Relaxed structures: GeSiO4

Biaxial strain was applied to GeSiO4 in the (100) plane. Positive strain is tensile. Indices refer to the conventional cell of the ordered crystal (Cm). The atoms and the rest of the lattice relaxed, so that the only stress is the imposed one.

GeSiO4 (Cm), relaxed in PBE (GPAW):
{"group": "Cm", "cell": {"a": 9.907, "b": 10.502, "c": 5.14, "beta": 120.81}, "sites": [["Ge", "4b", 0.1046, 0.3463, 0.8521], ["O", "2a", 0.189, 0.5, 0.9823], ["O", "2a", 0.3435, 0, 0.1448], ["O", "4b", 0.0539, 0.3176, 0.4731], ["O", "4b", 0.2475, 0.2369, 0.0964], ["O", "4b", 0.4332, 0.1756, 0.8747], ["Si", "4b", 0.3946, 0.1487, 0.1456]]}

GeSiO4 (Cm), -1% biaxial strain in the (100) plane, relaxed in PBE (GPAW):
{"group": "Cm", "cell": {"a": 9.925, "b": 10.409, "c": 5.086, "beta": 120.12}, "sites": [["Ge", "4b", 0.104, 0.3446, 0.8505], ["O", "2a", 0.1869, 0.5, 0.9761], ["O", "2a", 0.3487, 0, 0.1568], ["O", "4b", 0.0539, 0.3124, 0.4703], ["O", "4b", 0.2471, 0.2366, 0.0995], ["O", "4b", 0.4321, 0.1769, 0.871], ["Si", "4b", 0.3952, 0.1504, 0.1477]]}

GeSiO4 (Cm), -2% biaxial strain in the (100) plane, relaxed in PBE (GPAW):
{"group": "Cm", "cell": {"a": 9.898, "b": 10.304, "c": 5.035, "beta": 118.98}, "sites": [["Ge", "4b", 0.1035, 0.3427, 0.8454], ["O", "2a", 0.1872, 0.5, 0.9551], ["O", "2a", 0.3583, 0, 0.187], ["O", "4b", 0.0521, 0.3023, 0.4664], ["O", "4b", 0.2444, 0.2352, 0.0997], ["O", "4b", 0.4313, 0.1741, 0.8694], ["Si", "4b", 0.396, 0.1522, 0.1535]]}

GeSiO4 (Cm), -3% biaxial strain in the (100) plane, relaxed in PBE (GPAW):
{"group": "Cm", "cell": {"a": 9.896, "b": 10.198, "c": 4.984, "beta": 118.1}, "sites": [["Ge", "4b", 0.1031, 0.341, 0.842], ["O", "2a", 0.1867, 0.5, 0.9404], ["O", "2a", 0.3661, 0, 0.2084], ["O", "4b", 0.0505, 0.2946, 0.4632], ["O", "4b", 0.2427, 0.234, 0.1005], ["O", "4b", 0.4307, 0.1729, 0.8677], ["Si", "4b", 0.3967, 0.1537, 0.1575]]}

GeSiO4 (Cm), -3% biaxial strain in the (100) plane, other dimensions held, relaxed in PBE (GPAW):
{"group": "Cm", "cell": {"a": 9.817, "b": 10.198, "c": 4.983, "beta": 120.06}, "sites": [["Ge", "4b", 0.1021, 0.3419, 0.8464], ["O", "2a", 0.1865, 0.5, 0.9707], ["O", "2a", 0.3593, 0, 0.1825], ["O", "4b", 0.0589, 0.3022, 0.4664], ["O", "4b", 0.2451, 0.2346, 0.1119], ["O", "4b", 0.4246, 0.1778, 0.8549], ["Si", "4b", 0.3963, 0.1533, 0.1492]]}
